Crystal record: Ca2CrV2O9 (P21)

The starting structure is that of Ba2V3O9 (P21), with the V on one of its sites replaced by Cr, and Ba replaced by Ca.

VASP relaxed the atoms and the lattice in PBE+U, with PBE PAW potentials (O, Ca_pv, V_pv, Cr_pv), a 520 eV cutoff, Gaussian smearing of 0.05 eV, U = 3.25 eV on V d, U = 3.7 eV on Cr d and 3×4×3 k-points along the computed cell's own vectors. r2SCAN was run once at that geometry, with no U, from the same starting spins. Its potential for Cr has the 3p shell in the core. The spins are collinear and spin–orbit coupling is left out, so no moment has an orbital part. An atom's moment is the part within a sphere round it, so the atoms' moments needn't add up to the cell's. In a test, such moments on V to Ni lay typically 0.2 to 0.4 μB from measured ordered moments. In a test, a search of spin orders like the one below ended with antiparallel spins for three in four known antiferromagnets, and with parallel ones for seven in eight ferromagnets.

Computing times, on virtual CPUs of a shared server
Method | k-points | Work | Runs | Total CPU time
PBE+U (VASP) | 3×4×3 | 1 cell of 28 atoms, relaxed | 6 | 6.8 h
r2SCAN (VASP) | 3×4×3 | 1 cell of 28 atoms, fixed geometry | 1 | 1.8 h
A total includes any relaxation, mostly from another method's geometry, and further runs for band edges, spin states, other properties or references, whose cells and meshes can differ.

The PBE+U formation energy is against the pure elements, each relaxed by the same method but with no U on V or Cr. It includes the fitted corrections of Wang et al. (2021) that the Materials Project uses: −0.687 eV for each O, −1.700 eV for each V and −1.999 eV for each Cr. In a test on known compounds, such values lay typically 0.05 eV per atom from measured enthalpies, and over 0.18 in one case of ten. It doesn't show whether the crystal is stable against other compounds.

The crystal is monoclinic, P21 (No. 4), with a = 7.947 Å, b = 5.904 Å, c = 8.524 Å, β = 111.1°. These and the sites are of the conventional cell, and the computed one has 28 atoms.

Element | Site | Position | Spin moment in PBE+U (μB) | Spin moment in r2SCAN (μB)
O | 2a | 0.3258, 0.2529, 0.3931 | −0.02 | −0.04
O | 2a | 0.9960, 0.0226, 0.1822 | 0.00 | 0.02
O | 2a | 0.0026, 0.4851, 0.1837 | 0.00 | 0.01
O | 2a | 0.3475, 0.7509, 0.3890 | −0.08 | −0.10
O | 2a | 0.5836, 0.4897, 0.3038 | −0.01 | 0.00
O | 2a | 0.6241, 0.2407, 0.0359 | 0.00 | 0.00
O | 2a | 0.0257, 0.2537, 0.4811 | −0.06 | −0.05
O | 2a | 0.5866, 0.0076, 0.3094 | −0.01 | −0.01
O | 2a | 0.2863, 0.2337, 0.0523 | 0.00 | 0.00
Ca | 2a | 0.1587, 0.7647, 0.0808 | 0.01 | 0.01
Ca | 2a | 0.2179, 0.2502, 0.7640 | 0.00 | 0.01
V | 2a | 0.5151, 0.0215, 0.5118 | 1.04 | 1.03
V | 2a | 0.5123, 0.2452, 0.1714 | 0.03 | 0.04
Cr | 2a | 0.0794, 0.2523, 0.3135 | 1.07 | 1.00

Property | Method and value
Net spin moment of the 28-atom cell | PBE+U gives 4.00 μB, r2SCAN gives 3.99 μB
Formation energy | PBE+U gives −2.629 eV/atom
Volume | PBE+U gives 13.33 Å³ per atom

In PBE+U the state given has parallel spins, and a gap at the computed k-points. Its spins started with sizes of 3 μB on V and 4 μB on Cr. The crystal was first relaxed from a start with parallel spins, and two other patterns of signs were then tried at that geometry. The first state is the one given. The nearest other had antiparallel spins that cancel, and lay 5 meV per atom of Cr or V above it. So small a difference leaves the true order open. The relaxation kept the symmetry of the atoms and their starting spins. Any distortions of under 0.02 Å were then averaged out.